Relaxed structures: Zn7S5Te2

One point defect at a time was put into Zn7S5Te2: Zn vacancy (site 3 of 7); Zn-on-Te antisite (site 1 of 2); S interstitial. The perfect cell has 28 atoms. Its lattice was held, and the atoms relaxed.

Zn7S5Te2 (Cm), relaxed in r2SCAN+D4:
{"group": "Cm", "cell": {"a": 17.058, "b": 3.95, "c": 9.661, "beta": 111.61}, "sites": [["S", "2a", 0.0645, 0.5, 0.4515], ["S", "2a", 0.1419, 0, 0.1775], ["S", "2a", 0.2222, 0.5, 0.908], ["S", "2a", 0.3525, 0.5, 0.3063], ["S", "2a", 0.4327, 0, 0.0503], ["Te", "2a", 0.006, 0, 0.7511], ["Te", "2a", 0.2788, 0, 0.6077], ["Zn", "2a", 0.091, 0.5, 0.7096], ["Zn", "2a", 0.1275, 0, 0.4088], ["Zn", "2a", 0.2093, 0.5, 0.1423], ["Zn", "2a", 0.2926, 0, 0.8865], ["Zn", "2a", 0.3567, 0.5, 0.5472], ["Zn", "2a", 0.4237, 0, 0.2864], ["Zn", "2a", 0.5, 0.5, 0.0168]]}

A neutral Zn vacancy (site 3 of 7) in Zn7S5Te2 (Cm), 28-atom cell, spin-polarized, relaxed in r2SCAN:
27
Lattice="0 -7.9317 0 8.5654 -1.9829 0.0149 -3.591 -3.9658 9.0105" pbc="T T T"
S 4.433 -7.932 0.872
S 4.457 -3.967 0.887
Zn 3.14 -1.987 1.006
Zn 3.164 -5.947 1.075
Te 7.67 -9.89 2.207
Te 7.628 -5.976 2.255
Zn 5.925 -7.968 2.698
Zn 5.973 -3.935 2.716
Te 2.373 -9.92 3.545
Te 2.538 -5.948 3.716
Zn 0.844 -7.898 4.144
Zn 0.838 -4 4.154
S 5.414 -7.926 4.915
S 5.433 -3.963 4.929
Zn 4.333 -9.914 5.331
S 0.006 -7.931 6.267
Zn -1.34 -5.949 6.349
S -0.008 -3.963 6.272
Zn -1.329 -9.911 6.37
S 3.162 -9.917 7.409
S 3.115 -5.945 7.36
Zn 1.907 -11.941 7.741
Zn 1.914 -7.888 7.744
S -2.259 -5.95 8.53
S -2.233 -9.914 8.574
Zn 4.996 -5.943 8.688
Zn 5.038 -9.92 8.808

A neutral Zn vacancy (site 3 of 7) in Zn7S5Te2 (Cm), 28-atom cell, spin-polarized, relaxed in PBEsol (doubtful: it relaxed to a cell whose proportions differ from the given one's by over 8%):
27
Lattice="0 -7.8737 0 8.5084 -1.9684 0.0135 -3.5684 -3.9368 8.949" pbc="T T T"
S 4.394 -7.87 0.864
S 4.424 -3.938 0.882
Zn 3.117 -1.974 1.001
Zn 3.116 -5.898 1.121
Te 7.632 -9.811 2.188
Te 7.582 -5.932 2.239
Zn 5.885 -7.91 2.666
Zn 5.945 -3.895 2.69
Te 2.336 -9.85 3.514
Te 2.617 -5.901 3.758
Zn 0.87 -7.791 4.106
Zn 0.853 -4.021 4.112
S 5.357 -7.86 4.873
S 5.371 -3.955 4.891
Zn 4.294 -9.846 5.284
S 0.001 -7.873 6.213
S -0.013 -3.939 6.22
Zn -1.324 -9.84 6.322
Zn -1.338 -5.908 6.3
S 3.094 -5.903 7.295
S 3.129 -9.846 7.35
Zn 1.881 -11.854 7.687
Zn 1.888 -7.832 7.693
S -2.219 -9.84 8.515
S -2.253 -5.906 8.467
Zn 4.963 -5.896 8.631
Zn 4.996 -9.849 8.746

A neutral Zn vacancy (site 3 of 7) in Zn7S5Te2 (Cm), 28-atom cell, spin-polarized, relaxed in r2SCAN+D4:
27
Lattice="0 -7.9004 0 8.529 -1.9751 0.0156 -3.5749 -3.9502 8.9752" pbc="T T T"
S 4.415 -7.902 0.866
S 4.441 -3.95 0.883
Zn 3.127 -1.98 1
Zn 3.152 -5.922 1.078
Te 7.639 -9.849 2.196
Te 7.597 -5.954 2.248
Zn 5.896 -7.936 2.689
Zn 5.949 -3.918 2.71
Te 2.362 -9.881 3.529
Te 2.554 -5.925 3.718
Zn 0.846 -7.858 4.127
Zn 0.841 -3.994 4.138
S 5.378 -7.884 4.9
S 5.398 -3.96 4.915
Zn 4.314 -9.876 5.312
S 0.001 -7.899 6.242
S -0.009 -3.948 6.249
Zn -1.325 -9.873 6.345
Zn -1.337 -5.923 6.323
S 3.106 -5.922 7.314
S 3.144 -9.878 7.381
Zn 1.9 -11.895 7.708
Zn 1.905 -7.855 7.711
S -2.222 -9.875 8.543
S -2.252 -5.926 8.497
Zn 4.975 -5.919 8.649
Zn 5.016 -9.881 8.775

A neutral Zn-on-Te antisite (site 1 of 2) in Zn7S5Te2 (Cm), 28-atom cell, relaxed in r2SCAN:
28
Lattice="0 -7.9317 0 8.5654 -1.9829 0.0149 -3.591 -3.9658 9.0105" pbc="T T T"
S 4.455 -8.002 0.771
S 4.533 -3.894 0.808
Zn 3.336 -5.934 1.087
Zn 3.123 -2 1.127
Te 7.647 -9.872 2.274
Te 7.626 -5.992 2.276
Zn 5.96 -7.936 2.531
Zn 6.059 -3.962 2.589
Zn 2.45 -5.929 3.237
Te 2.163 -9.925 3.593
Zn 0.758 -7.415 4.236
Zn 0.738 -4.475 4.24
S 5.448 -7.955 4.891
S 5.444 -3.945 4.882
Zn 4.12 -9.911 5.26
Zn 4.468 -5.954 5.42
S -0.035 -7.923 6.324
S -0.058 -3.975 6.323
Zn -1.309 -9.906 6.428
Zn -1.335 -5.96 6.517
S 3.208 -5.941 7.331
S 3.18 -9.923 7.412
Zn 1.893 -11.907 7.698
Zn 1.917 -7.923 7.71
S -2.204 -9.908 8.578
S -2.299 -5.957 8.619
Zn -3.525 -7.975 8.852
Zn -3.505 -3.925 8.854

A neutral Zn-on-Te antisite (site 1 of 2) in Zn7S5Te2 (Cm), 28-atom cell, relaxed in PBEsol (doubtful: it relaxed to a cell whose proportions differ from the given one's by over 8%):
28
Lattice="0 -7.8737 0 8.5084 -1.9684 0.0135 -3.5684 -3.9368 8.949" pbc="T T T"
S 4.414 -7.947 0.771
S 4.501 -3.861 0.812
Zn 3.326 -5.887 1.037
Zn 3.083 -1.988 1.134
Te 7.603 -9.8 2.256
Te 7.576 -5.95 2.265
Zn 5.914 -7.882 2.517
Zn 6.018 -3.932 2.588
Zn 2.543 -5.878 3.255
Te 2.11 -9.856 3.57
Zn 0.75 -7.285 4.207
Zn 0.725 -4.506 4.209
S 5.414 -7.911 4.852
S 5.408 -3.906 4.858
Zn 4.076 -9.838 5.212
Zn 4.408 -5.916 5.331
S -0.03 -7.868 6.281
S -0.057 -3.947 6.28
Zn -1.298 -9.834 6.385
Zn -1.327 -5.919 6.468
S 3.186 -5.897 7.273
S 3.154 -9.852 7.362
Zn 1.878 -11.825 7.643
Zn 1.905 -7.861 7.657
S -2.182 -9.833 8.54
S -2.29 -5.915 8.558
Zn 4.999 -9.882 8.808
Zn -3.488 -3.899 8.784

A neutral Zn-on-Te antisite (site 1 of 2) in Zn7S5Te2 (Cm), 28-atom cell, relaxed in r2SCAN+D4:
28
Lattice="0 -7.9004 0 8.529 -1.9751 0.0156 -3.5749 -3.9502 8.9752" pbc="T T T"
S 4.432 -7.974 0.768
S 4.515 -3.876 0.806
Zn 3.327 -5.91 1.071
Zn 3.102 -1.995 1.128
Te 7.619 -9.832 2.267
Te 7.595 -5.971 2.272
Zn 5.929 -7.907 2.523
Zn 6.034 -3.946 2.583
Zn 2.478 -5.902 3.236
Te 2.144 -9.889 3.582
Zn 0.756 -7.356 4.221
Zn 0.737 -4.477 4.226
S 5.423 -7.928 4.872
S 5.42 -3.928 4.865
Zn 4.1 -9.873 5.239
Zn 4.435 -5.932 5.381
S -0.033 -7.891 6.3
S -0.059 -3.96 6.3
Zn -1.301 -9.866 6.4
Zn -1.332 -5.937 6.492
S 3.195 -5.917 7.301
S 3.166 -9.886 7.385
Zn 1.884 -11.863 7.666
Zn 1.911 -7.89 7.678
S -2.189 -9.868 8.55
S -2.293 -5.934 8.586
Zn -3.51 -7.945 8.82
Zn -3.49 -3.908 8.818

A neutral S interstitial in Zn7S5Te2 (Cm), 28-atom cell, relaxed in r2SCAN:
29
Lattice="0 -7.9317 0 8.5654 -1.9829 0.0149 -3.591 -3.9658 9.0105" pbc="T T T"
S 4.806 -8.828 0.353
S 4.459 -4.124 0.787
Zn 3.049 -2.298 0.943
Zn 2.911 -5.771 1.121
S 4.199 -7.52 1.803
Te 7.66 -5.812 2.211
Te 7.531 -9.838 2.272
Zn 5.953 -3.922 2.587
Zn 6.201 -7.74 2.932
Te 2.427 -9.844 3.479
Te 2.266 -5.812 3.669
Zn 0.826 -7.902 4.045
Zn 0.808 -3.767 4.1
S 5.498 -3.958 4.912
S 5.553 -7.923 5.11
Zn 4.294 -9.899 5.26
Zn 4.307 -5.96 5.27
S 0.031 -7.916 6.236
S -0.037 -3.892 6.206
Zn -1.287 -9.854 6.428
Zn -1.2 -5.917 6.53
S 3.175 -9.946 7.321
S 3.236 -6.041 7.309
Zn 1.968 -11.922 7.4
Zn 1.895 -7.975 7.671
S -2.315 -9.936 8.539
S -2.338 -5.985 8.567
Zn 4.976 -9.956 8.797
Zn 4.964 -5.966 8.882

A neutral S interstitial in Zn7S5Te2 (Cm), 28-atom cell, relaxed in PBEsol (doubtful: it relaxed to a cell whose proportions differ from the given one's by over 8%):
29
Lattice="0 -7.8737 0 8.5084 -1.9684 0.0135 -3.5684 -3.9368 8.949" pbc="T T T"
S 4.814 -8.789 0.375
S 4.437 -4.105 0.772
Zn 3.029 -2.289 0.919
Zn 2.891 -5.735 1.093
S 4.14 -7.484 1.821
Te 7.627 -5.746 2.195
Te 7.469 -9.748 2.255
Zn 5.904 -3.885 2.566
Zn 6.157 -7.649 2.913
Te 2.422 -9.772 3.442
Te 2.255 -5.775 3.633
Zn 0.814 -7.851 4.01
Zn 0.814 -3.737 4.089
S 5.459 -3.933 4.872
S 5.519 -7.865 5.082
Zn 4.268 -9.826 5.22
Zn 4.275 -5.918 5.238
S 0.035 -7.861 6.191
S -0.042 -3.867 6.179
Zn -1.281 -9.781 6.376
Zn -1.185 -5.879 6.489
S 3.151 -9.869 7.264
S 3.199 -5.988 7.264
Zn 1.946 -11.827 7.363
Zn 1.887 -7.916 7.613
S -2.311 -9.869 8.469
S -2.333 -5.939 8.504
Zn 4.939 -9.887 8.731
Zn 4.922 -5.924 8.823

A neutral S interstitial in Zn7S5Te2 (Cm), 28-atom cell, relaxed in r2SCAN+D4:
29
Lattice="0 -7.9004 0 8.529 -1.9751 0.0156 -3.5749 -3.9502 8.9752" pbc="T T T"
S 4.793 -8.797 0.355
S 4.438 -4.114 0.781
Zn 3.035 -2.292 0.94
Zn 2.889 -5.751 1.114
S 4.178 -7.49 1.799
Te 7.63 -5.785 2.201
Te 7.498 -9.799 2.262
Zn 5.919 -3.906 2.575
Zn 6.177 -7.708 2.922
Te 2.423 -9.802 3.466
Te 2.255 -5.784 3.655
Zn 0.822 -7.87 4.029
Zn 0.802 -3.744 4.089
S 5.476 -3.945 4.892
S 5.535 -7.894 5.093
Zn 4.282 -9.86 5.242
Zn 4.292 -5.939 5.246
S 0.032 -7.884 6.213
S -0.038 -3.874 6.188
Zn -1.281 -9.812 6.403
Zn -1.187 -5.892 6.509
S 3.161 -9.906 7.292
S 3.222 -6.019 7.279
Zn 1.964 -11.876 7.37
Zn 1.891 -7.944 7.642
S -2.311 -9.9 8.502
S -2.33 -5.961 8.535
Zn 4.955 -9.918 8.761
Zn 4.942 -5.944 8.848
